Relaxed structures: PbI2

Sheets with different numbers of (0001) layers were taken from layered PbI2, stacked as in the bulk. Each sheet stands free in vacuum, and its atoms and in-plane lattice relaxed.

PbI2 (P3m1), relaxed in PBE+D3(BJ) (VASP):
{"group": "P3m1", "cell": {"a": 4.557, "c": 34.93}, "sites": [["I", "1a", 0, 0, 0.1991], ["I", "1a", 0, 0, 0.3987], ["I", "1a", 0, 0, 0.5984], ["I", "1a", 0, 0, 0.9994], ["I", "1b", "1/3", "2/3", 0.7988], ["I", "1c", "2/3", "1/3", 0.1076], ["I", "1c", "2/3", "1/3", 0.3073], ["I", "1c", "2/3", "1/3", 0.507], ["I", "1c", "2/3", "1/3", 0.7066], ["I", "1c", "2/3", "1/3", 0.9071], ["Pb", "1a", 0, 0, 0.853], ["Pb", "1b", "1/3", "2/3", 0.0535], ["Pb", "1b", "1/3", "2/3", 0.2532], ["Pb", "1b", "1/3", "2/3", 0.4528], ["Pb", "1b", "1/3", "2/3", 0.6525]]}

A sheet of PbI2 (P3m1), 1 layer, relaxed in PBE+D3(BJ) (VASP):
3
Lattice="4.5493 0 0 -2.2746 3.9398 0 0 0 16.781" pbc="T T F"
I 0 0 6.484
Pb 0 2.627 8.39
I 2.275 1.313 10.296

A sheet of PbI2 (P3m1), 2 layers, relaxed in PBE+D3(BJ) (VASP):
6
Lattice="4.5535 0 0 -2.2768 3.9435 0 0 0 23.7572" pbc="T T F"
I 0 0 6.479
Pb 0 2.629 8.38
I 2.277 1.314 10.275
I 0 0 13.482
Pb 0 2.629 15.377
I 2.277 1.314 17.279

A sheet of PbI2 (P3m1), 3 layers, relaxed in PBE+D3(BJ) (VASP):
9
Lattice="4.5553 0 0 -2.2776 3.945 0 0 0 30.7316" pbc="T T F"
I 0 0 6.48
Pb 0 2.63 8.38
I 2.278 1.315 10.275
I 0 0 13.475
Pb 0 2.63 15.366
I 2.278 1.315 17.258
I 0 0 20.458
Pb 0 2.63 22.353
I 2.278 1.315 24.253
